Relaxed structures: Sn2SSe3

In Sn2SSe3, one Sn atom in 12 (site 1 of 4) was replaced by Al or In. All runs used one cell of 36 atoms, in which the atoms and the lattice relaxed.

Sn2SSe3 (P3m1), relaxed in r2SCAN+D3(BJ):
{"group": "P3m1", "cell": {"a": 3.784, "c": 24.62}, "sites": [["S", "1a", 0, 0, 0.1858], ["S", "1a", 0, 0, 0.9408], ["Se", "1a", 0, 0, 0.4346], ["Se", "1a", 0, 0, 0.6897], ["Se", "1c", "2/3", "1/3", 0.063], ["Se", "1c", "2/3", "1/3", 0.308], ["Se", "1c", "2/3", "1/3", 0.5635], ["Se", "1c", "2/3", "1/3", 0.8186], ["Sn", "1b", "1/3", "2/3", 0.2438], ["Sn", "1b", "1/3", "2/3", 0.4991], ["Sn", "1b", "1/3", "2/3", 0.7542], ["Sn", "1b", "1/3", "2/3", 0.9989]]}

Sn2SSe3 (P3m1), relaxed in rVV10:
{"group": "P3m1", "cell": {"a": 3.885, "c": 23.981}, "sites": [["S", "1a", 0, 0, 0.062], ["S", "1a", 0, 0, 0.8178], ["Se", "1a", 0, 0, 0.313], ["Se", "1a", 0, 0, 0.5689], ["Se", "1c", "2/3", "1/3", 0.1776], ["Se", "1c", "2/3", "1/3", 0.4333], ["Se", "1c", "2/3", "1/3", 0.6895], ["Se", "1c", "2/3", "1/3", 0.9339], ["Sn", "1b", "1/3", "2/3", 0.0011], ["Sn", "1b", "1/3", "2/3", 0.2451], ["Sn", "1b", "1/3", "2/3", 0.501], ["Sn", "1b", "1/3", "2/3", 0.7569]]}

Sn2SSe3 (P3m1), relaxed in r2SCAN+rVV10:
{"group": "P3m1", "cell": {"a": 3.785, "c": 24.652}, "sites": [["S", "1a", 0, 0, 0.0592], ["S", "1a", 0, 0, 0.8142], ["Se", "1a", 0, 0, 0.3104], ["Se", "1a", 0, 0, 0.5655], ["Se", "1b", "1/3", "2/3", 0.1815], ["Se", "1b", "1/3", "2/3", 0.4365], ["Se", "1b", "1/3", "2/3", 0.6919], ["Se", "1b", "1/3", "2/3", 0.937], ["Sn", "1c", "2/3", "1/3", 0.001], ["Sn", "1c", "2/3", "1/3", 0.2458], ["Sn", "1c", "2/3", "1/3", 0.5009], ["Sn", "1c", "2/3", "1/3", 0.7561]]}

Sn2SSe3 (P3m1), relaxed in HSE06+D3(BJ):
{"group": "P3m1", "cell": {"a": 3.742, "c": 23.663}, "sites": [["S", "1a", 0, 0, 0.0612], ["S", "1a", 0, 0, 0.8158], ["Se", "1a", 0, 0, 0.313], ["Se", "1a", 0, 0, 0.5676], ["Se", "1b", "1/3", "2/3", 0.1797], ["Se", "1b", "1/3", "2/3", 0.4342], ["Se", "1b", "1/3", "2/3", 0.6895], ["Se", "1b", "1/3", "2/3", 0.935], ["Sn", "1c", "2/3", "1/3", 0.0012], ["Sn", "1c", "2/3", "1/3", 0.2462], ["Sn", "1c", "2/3", "1/3", 0.5008], ["Sn", "1c", "2/3", "1/3", 0.7559]]}

Al substituting for Sn (site 1 of 4) in Sn2SSe3 (P3m1), 1 in 12, relaxed in r2SCAN+D3(BJ):
{"group": "P31m", "cell": {"a": 6.551, "c": 23.867}, "sites": [["Al", "1a", 0, 0, 0.9961], ["S", "3c", 0, 0.6666, 0.1779], ["S", "3c", 0, 0.6795, 0.9414], ["Se", "3c", 0, 0.3181, 0.0603], ["Se", "3c", 0, 0.3333, 0.304], ["Se", "3c", 0, 0.3333, 0.5661], ["Se", "3c", 0, 0.3336, 0.8272], ["Se", "3c", 0, 0.6667, 0.433], ["Se", "3c", 0, 0.667, 0.6942], ["Sn", "1a", 0, 0, 0.2376], ["Sn", "1a", 0, 0, 0.4995], ["Sn", "1a", 0, 0, 0.7611], ["Sn", "2b", "1/3", "2/3", 0.2376], ["Sn", "2b", "1/3", "2/3", 0.4995], ["Sn", "2b", "1/3", "2/3", 0.7609], ["Sn", "2b", "1/3", "2/3", 0.9986]]}

Al substituting for Sn (site 1 of 4) in Sn2SSe3 (P3m1), 1 in 12, relaxed in rVV10:
{"group": "P31m", "cell": {"a": 6.726, "c": 23.378}, "sites": [["Al", "1a", 0, 0, 0.9956], ["S", "3c", 0, 0.6666, 0.1757], ["S", "3c", 0, 0.682, 0.9401], ["Se", "3c", 0, 0.3152, 0.0636], ["Se", "3c", 0, 0.3333, 0.5688], ["Se", "3c", 0, 0.3334, 0.3074], ["Se", "3c", 0, 0.334, 0.8292], ["Se", "3c", 0, 0.6667, 0.4295], ["Se", "3c", 0, 0.6673, 0.6901], ["Sn", "1a", 0, 0, 0.2381], ["Sn", "1a", 0, 0, 0.4992], ["Sn", "1a", 0, 0, 0.7603], ["Sn", "2b", "1/3", "2/3", 0.238], ["Sn", "2b", "1/3", "2/3", 0.4992], ["Sn", "2b", "1/3", "2/3", 0.7599], ["Sn", "2b", "1/3", "2/3", 0]]}

Al substituting for Sn (site 1 of 4) in Sn2SSe3 (P3m1), 1 in 12, relaxed in r2SCAN+rVV10:
{"group": "P31m", "cell": {"a": 6.554, "c": 23.892}, "sites": [["Al", "1a", 0, 0, 0.996], ["S", "3c", 0, 0.6666, 0.1779], ["S", "3c", 0, 0.6793, 0.9413], ["Se", "3c", 0, 0.3182, 0.0603], ["Se", "3c", 0, 0.3333, 0.3041], ["Se", "3c", 0, 0.3333, 0.566], ["Se", "3c", 0, 0.3336, 0.8273], ["Se", "3c", 0, 0.6667, 0.433], ["Se", "3c", 0, 0.667, 0.6942], ["Sn", "1a", 0, 0, 0.2376], ["Sn", "1a", 0, 0, 0.4995], ["Sn", "1a", 0, 0, 0.7612], ["Sn", "2b", "1/3", "2/3", 0.2376], ["Sn", "2b", "1/3", "2/3", 0.4995], ["Sn", "2b", "1/3", "2/3", 0.761], ["Sn", "2b", "1/3", "2/3", 0.9986]]}

In substituting for Sn (site 1 of 4) in Sn2SSe3 (P3m1), 1 in 12, relaxed in r2SCAN+D3(BJ):
{"group": "P31m", "cell": {"a": 6.551, "c": 24.475}, "sites": [["In", "1a", 0, 0, 0.9931], ["S", "3c", 0, 0.6575, 0.9376], ["S", "3c", 0, 0.6672, 0.1856], ["Se", "3c", 0, 0.3323, 0.8202], ["Se", "3c", 0, 0.3333, 0.5652], ["Se", "3c", 0, 0.3337, 0.3086], ["Se", "3c", 0, 0.3365, 0.0622], ["Se", "3c", 0, 0.6659, 0.6905], ["Se", "3c", 0, 0.6666, 0.4355], ["Sn", "1a", 0, 0, 0.2441], ["Sn", "1a", 0, 0, 0.5003], ["Sn", "1a", 0, 0, 0.7553], ["Sn", "2b", "1/3", "2/3", 0.2438], ["Sn", "2b", "1/3", "2/3", 0.5003], ["Sn", "2b", "1/3", "2/3", 0.7558], ["Sn", "2b", "1/3", "2/3", 0.9957]]}

In substituting for Sn (site 1 of 4) in Sn2SSe3 (P3m1), 1 in 12, relaxed in rVV10 (doubtful: it relaxed to a cell whose proportions differ from the given one's by over 8%):
{"group": "P31m", "cell": {"a": 6.772, "c": 23.327}, "sites": [["In", "1a", 0, 0, 0.9965], ["S", "3c", 0, 0.6588, 0.9368], ["S", "3c", 0, 0.6677, 0.1781], ["Se", "3c", 0, 0.3318, 0.8267], ["Se", "3c", 0, 0.3334, 0.5687], ["Se", "3c", 0, 0.3342, 0.3093], ["Se", "3c", 0, 0.3348, 0.0668], ["Se", "3c", 0, 0.6655, 0.688], ["Se", "3c", 0, 0.6667, 0.4299], ["Sn", "1a", 0, 0, 0.2403], ["Sn", "1a", 0, 0, 0.4993], ["Sn", "1a", 0, 0, 0.7574], ["Sn", "2b", "1/3", "2/3", 0.24], ["Sn", "2b", "1/3", "2/3", 0.4993], ["Sn", "2b", "1/3", "2/3", 0.7581], ["Sn", "2b", "1/3", "2/3", 0.9994]]}

In substituting for Sn (site 1 of 4) in Sn2SSe3 (P3m1), 1 in 12, relaxed in r2SCAN+rVV10:
{"group": "P31m", "cell": {"a": 6.554, "c": 24.493}, "sites": [["In", "1a", 0, 0, 0.9932], ["S", "3c", 0, 0.6575, 0.9376], ["S", "3c", 0, 0.6672, 0.1856], ["Se", "3c", 0, 0.3323, 0.8202], ["Se", "3c", 0, 0.3333, 0.5652], ["Se", "3c", 0, 0.3338, 0.3087], ["Se", "3c", 0, 0.3364, 0.0622], ["Se", "3c", 0, 0.6659, 0.6904], ["Se", "3c", 0, 0.6666, 0.4354], ["Sn", "1a", 0, 0, 0.2441], ["Sn", "1a", 0, 0, 0.5003], ["Sn", "1a", 0, 0, 0.7553], ["Sn", "2b", "1/3", "2/3", 0.2438], ["Sn", "2b", "1/3", "2/3", 0.5003], ["Sn", "2b", "1/3", "2/3", 0.7558], ["Sn", "2b", "1/3", "2/3", 0.9957]]}
